Tetragonal Sc2Rh4Pd2B from first principles

Sc2Rh4Pd2B was modelled from Sc2Rh4Cu2B (I4/mmm) by replacing Cu by Pd.

How was it computed?
r2SCAN: meta-GGA DFT (our DFT code), gave the structure
HSE06: hybrid DFT (our DFT code), at the r2SCAN geometry
PBEsol: plane-wave DFT (our DFT code), relaxed for itself
MACE-MPA-0: machine-learned potential, relaxed for itself

Computing times, on virtual CPUs of a shared AMD EPYC server
Method | k-points | One run
r2SCAN (our DFT code) | 7×7×7 | 63 s on 1 CPU
r2SCAN (VASP) | 7×7×7 | not given
PBEsol (our DFT code) | 7×7×7 | 53 s on 1 CPU
r2SCAN+SOC (our DFT code) | 7×7×7 | 56 s on 2 CPUs
HSE06 (our DFT code) | 7×7×7 | 49 s on 8 CPUs
MACE-MPA-0 | n/a | 1 s on 1 CPU
One run is the wall time to compute the 9-atom cell from scratch, at fixed geometry with those k-points, plus any analysis of its bands, orbitals and charges, which differs between methods.

HSE06 tends to make a metal's bands too wide and its moments too large, so a GGA is often nearer to measurement. The density of states is a broadened average over interpolated bands, and can be 20% or more from the value at the Fermi level itself.

What does the calculation predict?
Property | r2SCAN | HSE06 | PBEsol | MACE-MPA-0
Formation energy (eV/atom) | −0.808 | n/a | −0.776 | −0.787
Volume per atom (Å³) | 14.31 | n/a | 14.05 | 14.71
Bulk modulus (GPa) | n/a | n/a | 204 | 174
Density of states at E_F (states/eV per atom) | 0.84 | 0.69 | 0.84 | n/a
Shear modulus (GPa) | n/a | n/a | 83 | 66
Debye temperature from elasticity (K) | n/a | n/a | 408 | 366
Highest phonon at Γ (cm⁻¹) | n/a | n/a | 610 | 528

It has no band gap in r2SCAN, and the states at the Fermi level are mainly Rh d. It has none in HSE06 either.

What is known of its stability?
At 0 K, PBEsol finds no imaginary vibration at the zone centre.

Where are the atoms?
The crystal is tetragonal (I4/mmm). Its primitive cell in extended XYZ format, in Å:
9
Lattice="-2.8388 2.8388 3.9954 2.8388 -2.8388 3.9954 2.8388 2.8388 -3.9954" pbc="T T T"
B 0 0 0
Sc 0 2.839 1.998
Sc 2.839 0 1.998
Pd 0 0 2.084
Pd 0 0 5.907
Rh 1.453 1.453 0
Rh 1.386 1.386 3.995
Rh 1.386 -1.386 3.995
Rh -1.386 1.386 3.995